Relaxed structures: NbW2MoS8

Biaxial strain was applied to NbW2MoS8 in the (0001) plane. Positive strain is tensile. The atoms and the rest of the lattice relaxed, so that the only stress is the imposed one.

NbW2MoS8 (P3m1), -0.5% biaxial strain in the (0001) plane, relaxed in r2SCAN+D3(BJ) (VASP):
{"group": "P3m1", "cell": {"a": 3.192, "c": 24.608}, "sites": [["Mo", "1c", "2/3", "1/3", 0.8749], ["Nb", "1a", 0, 0, 0.6254], ["S", "1a", 0, 0, 0.312], ["S", "1a", 0, 0, 0.4381], ["S", "1a", 0, 0, 0.8121], ["S", "1a", 0, 0, 0.9377], ["S", "1c", "2/3", "1/3", 0.0616], ["S", "1c", "2/3", "1/3", 0.1878], ["S", "1c", "2/3", "1/3", 0.5604], ["S", "1c", "2/3", "1/3", 0.6903], ["W", "1a", 0, 0, 0.1247], ["W", "1c", "2/3", "1/3", 0.375]]}

NbW2MoS8 (P3m1), -0.5% biaxial strain in the (0001) plane, relaxed in rev-vdW-DF2 (VASP):
{"group": "P3m1", "cell": {"a": 3.19, "c": 24.6}, "sites": [["Mo", "1c", "2/3", "1/3", 0.8748], ["Nb", "1a", 0, 0, 0.6254], ["S", "1a", 0, 0, 0.3114], ["S", "1a", 0, 0, 0.439], ["S", "1a", 0, 0, 0.8113], ["S", "1a", 0, 0, 0.9382], ["S", "1c", "2/3", "1/3", 0.0609], ["S", "1c", "2/3", "1/3", 0.1885], ["S", "1c", "2/3", "1/3", 0.5598], ["S", "1c", "2/3", "1/3", 0.691], ["W", "1a", 0, 0, 0.1247], ["W", "1c", "2/3", "1/3", 0.3752]]}

NbW2MoS8 (P3m1), -1% biaxial strain in the (0001) plane, relaxed in r2SCAN+D3(BJ) (VASP):
{"group": "P3m1", "cell": {"a": 3.176, "c": 24.649}, "sites": [["Mo", "1c", "2/3", "1/3", 0.8749], ["Nb", "1a", 0, 0, 0.6254], ["S", "1a", 0, 0, 0.3119], ["S", "1a", 0, 0, 0.4383], ["S", "1a", 0, 0, 0.812], ["S", "1a", 0, 0, 0.9378], ["S", "1c", "2/3", "1/3", 0.0615], ["S", "1c", "2/3", "1/3", 0.1879], ["S", "1c", "2/3", "1/3", 0.5603], ["S", "1c", "2/3", "1/3", 0.6904], ["W", "1a", 0, 0, 0.1247], ["W", "1c", "2/3", "1/3", 0.3751]]}

NbW2MoS8 (P3m1), -1% biaxial strain in the (0001) plane, relaxed in rev-vdW-DF2 (VASP):
{"group": "P3m1", "cell": {"a": 3.174, "c": 24.634}, "sites": [["Mo", "1c", "2/3", "1/3", 0.8747], ["Nb", "1a", 0, 0, 0.6254], ["S", "1a", 0, 0, 0.3113], ["S", "1a", 0, 0, 0.4392], ["S", "1a", 0, 0, 0.8111], ["S", "1a", 0, 0, 0.9382], ["S", "1c", "2/3", "1/3", 0.0607], ["S", "1c", "2/3", "1/3", 0.1886], ["S", "1c", "2/3", "1/3", 0.5596], ["S", "1c", "2/3", "1/3", 0.6912], ["W", "1a", 0, 0, 0.1247], ["W", "1c", "2/3", "1/3", 0.3753]]}

NbW2MoS8 (P3m1), -1.5% biaxial strain in the (0001) plane, relaxed in r2SCAN+D3(BJ) (VASP):
{"group": "P3m1", "cell": {"a": 3.16, "c": 24.689}, "sites": [["Mo", "1c", "2/3", "1/3", 0.8748], ["Nb", "1a", 0, 0, 0.6254], ["S", "1a", 0, 0, 0.3118], ["S", "1a", 0, 0, 0.4385], ["S", "1a", 0, 0, 0.8118], ["S", "1a", 0, 0, 0.9378], ["S", "1c", "2/3", "1/3", 0.0614], ["S", "1c", "2/3", "1/3", 0.188], ["S", "1c", "2/3", "1/3", 0.5602], ["S", "1c", "2/3", "1/3", 0.6905], ["W", "1a", 0, 0, 0.1247], ["W", "1c", "2/3", "1/3", 0.3751]]}

NbW2MoS8 (P3m1), -1.5% biaxial strain in the (0001) plane, relaxed in rev-vdW-DF2 (VASP):
{"group": "P3m1", "cell": {"a": 3.158, "c": 24.693}, "sites": [["Mo", "1c", "2/3", "1/3", 0.8747], ["Nb", "1a", 0, 0, 0.6254], ["S", "1a", 0, 0, 0.3112], ["S", "1a", 0, 0, 0.4393], ["S", "1a", 0, 0, 0.8111], ["S", "1a", 0, 0, 0.9383], ["S", "1c", "2/3", "1/3", 0.0606], ["S", "1c", "2/3", "1/3", 0.1887], ["S", "1c", "2/3", "1/3", 0.5595], ["S", "1c", "2/3", "1/3", 0.6913], ["W", "1a", 0, 0, 0.1247], ["W", "1c", "2/3", "1/3", 0.3752]]}

NbW2MoS8 (P3m1), -1.5% biaxial strain in the (0001) plane, other dimensions held, relaxed in r2SCAN+D3(BJ) (VASP):
{"group": "P3m1", "cell": {"a": 3.16, "c": 24.571}, "sites": [["Mo", "1c", "2/3", "1/3", 0.8749], ["Nb", "1a", 0, 0, 0.6253], ["S", "1a", 0, 0, 0.3115], ["S", "1a", 0, 0, 0.4387], ["S", "1a", 0, 0, 0.8116], ["S", "1a", 0, 0, 0.9382], ["S", "1c", "2/3", "1/3", 0.0611], ["S", "1c", "2/3", "1/3", 0.1883], ["S", "1c", "2/3", "1/3", 0.5598], ["S", "1c", "2/3", "1/3", 0.6908], ["W", "1a", 0, 0, 0.1247], ["W", "1c", "2/3", "1/3", 0.3751]]}

NbW2MoS8 (P3m1), -1.5% biaxial strain in the (0001) plane, other dimensions held, relaxed in rev-vdW-DF2 (VASP):
{"group": "P3m1", "cell": {"a": 3.158, "c": 24.556}, "sites": [["Mo", "1c", "2/3", "1/3", 0.8748], ["Nb", "1a", 0, 0, 0.6254], ["S", "1a", 0, 0, 0.3108], ["S", "1a", 0, 0, 0.4395], ["S", "1a", 0, 0, 0.8108], ["S", "1a", 0, 0, 0.9387], ["S", "1c", "2/3", "1/3", 0.0603], ["S", "1c", "2/3", "1/3", 0.1891], ["S", "1c", "2/3", "1/3", 0.5592], ["S", "1c", "2/3", "1/3", 0.6916], ["W", "1a", 0, 0, 0.1247], ["W", "1c", "2/3", "1/3", 0.3751]]}
